Relaxed structures: Pb2AlBiO6

Hydrostatic pressure was applied to Pb2AlBiO6. The atoms and the lattice relaxed at each pressure.

Pb2AlBiO6 (Fm-3m), at 4 GPa, relaxed in r2SCAN (VASP):
{"group": "Fm-3m", "cell": {"a": 7.936}, "sites": [["Al", "4a", 0, 0, 0], ["Bi", "4b", 0, 0, 0.5], ["O", "24e", 0, 0, 0.2391], ["Pb", "8c", 0.25, 0.25, 0.25]]}

Pb2AlBiO6 (Fm-3m), at 8 GPa, relaxed in r2SCAN (VASP):
{"group": "Fm-3m", "cell": {"a": 7.879}, "sites": [["Al", "4a", 0, 0, 0], ["Bi", "4b", 0, 0, 0.5], ["O", "24e", 0, 0, 0.2389], ["Pb", "8c", 0.25, 0.25, 0.25]]}

Pb2AlBiO6 (Fm-3m), at 8 GPa, relaxed in PBEsol (VASP):
{"group": "Fm-3m", "cell": {"a": 7.864}, "sites": [["Al", "4a", 0, 0, 0], ["Bi", "4b", 0, 0, 0.5], ["O", "24e", 0, 0, 0.2386], ["Pb", "8c", 0.25, 0.25, 0.25]]}

Pb2AlBiO6 (Fm-3m), at 12 GPa, relaxed in r2SCAN (VASP):
{"group": "Fm-3m", "cell": {"a": 7.828}, "sites": [["Al", "4a", 0, 0, 0], ["Bi", "4b", 0, 0, 0.5], ["O", "24e", 0, 0, 0.2387], ["Pb", "8c", 0.25, 0.25, 0.25]]}

Pb2AlBiO6 (Fm-3m), at 12 GPa, relaxed in PBEsol (VASP):
{"group": "Fm-3m", "cell": {"a": 7.811}, "sites": [["Al", "4a", 0, 0, 0], ["Bi", "4b", 0, 0, 0.5], ["O", "24e", 0, 0, 0.2384], ["Pb", "8c", 0.25, 0.25, 0.25]]}
